Relaxed structures: Sn2PtS5Se

A uniaxial stress strained Sn2PtS5Se along [0001]. Positive strain is tensile. The atoms and the rest of the lattice relaxed, so that the only stress is the imposed one.

Sn2PtS5Se (P3m1), -1% uniaxial strain along [0001], relaxed in PBE+D3(BJ) (GPAW):
{"group": "P3m1", "cell": {"a": 3.664, "c": 16.26}, "sites": [["Pt", "1b", "1/3", "2/3", 0.3341], ["S", "1a", 0, 0, 0.2624], ["S", "1a", 0, 0, 0.5602], ["S", "1c", "2/3", "1/3", 0.1094], ["S", "1c", "2/3", "1/3", 0.4056], ["S", "1c", "2/3", "1/3", 0.7418], ["Se", "1a", 0, 0, 0.9175], ["Sn", "1b", "1/3", "2/3", 0.0183], ["Sn", "1b", "1/3", "2/3", 0.6507]]}

Sn2PtS5Se (P3m1), -0.5% uniaxial strain along [0001], relaxed in PBE+D3(BJ) (GPAW):
{"group": "P3m1", "cell": {"a": 3.662, "c": 16.342}, "sites": [["Pt", "1b", "1/3", "2/3", 0.334], ["S", "1a", 0, 0, 0.2626], ["S", "1a", 0, 0, 0.5607], ["S", "1c", "2/3", "1/3", 0.109], ["S", "1c", "2/3", "1/3", 0.4054], ["S", "1c", "2/3", "1/3", 0.7415], ["Se", "1a", 0, 0, 0.9178], ["Sn", "1b", "1/3", "2/3", 0.0182], ["Sn", "1b", "1/3", "2/3", 0.6509]]}

Sn2PtS5Se (P3m1), +0.5% uniaxial strain along [0001], relaxed in PBE+D3(BJ) (GPAW):
{"group": "P3m1", "cell": {"a": 3.658, "c": 16.506}, "sites": [["Pt", "1b", "1/3", "2/3", 0.334], ["S", "1a", 0, 0, 0.263], ["S", "1a", 0, 0, 0.5616], ["S", "1c", "2/3", "1/3", 0.1081], ["S", "1c", "2/3", "1/3", 0.4048], ["S", "1c", "2/3", "1/3", 0.741], ["Se", "1a", 0, 0, 0.9185], ["Sn", "1b", "1/3", "2/3", 0.018], ["Sn", "1b", "1/3", "2/3", 0.6511]]}

Sn2PtS5Se (P3m1), +1% uniaxial strain along [0001], relaxed in PBE+D3(BJ) (GPAW):
{"group": "P3m1", "cell": {"a": 3.656, "c": 16.588}, "sites": [["Pt", "1b", "1/3", "2/3", 0.334], ["S", "1a", 0, 0, 0.2633], ["S", "1a", 0, 0, 0.562], ["S", "1c", "2/3", "1/3", 0.1076], ["S", "1c", "2/3", "1/3", 0.4046], ["S", "1c", "2/3", "1/3", 0.7407], ["Se", "1a", 0, 0, 0.9188], ["Sn", "1b", "1/3", "2/3", 0.0179], ["Sn", "1b", "1/3", "2/3", 0.6512]]}

Sn2PtS5Se (P3m1), +1% uniaxial strain along [0001], other dimensions held, relaxed in PBE+D3(BJ) (GPAW):
{"group": "P3m1", "cell": {"a": 3.66, "c": 16.588}, "sites": [["Pt", "1b", "1/3", "2/3", 0.334], ["S", "1a", 0, 0, 0.2634], ["S", "1a", 0, 0, 0.562], ["S", "1c", "2/3", "1/3", 0.1076], ["S", "1c", "2/3", "1/3", 0.4044], ["S", "1c", "2/3", "1/3", 0.7406], ["Se", "1a", 0, 0, 0.9189], ["Sn", "1b", "1/3", "2/3", 0.018], ["Sn", "1b", "1/3", "2/3", 0.6511]]}
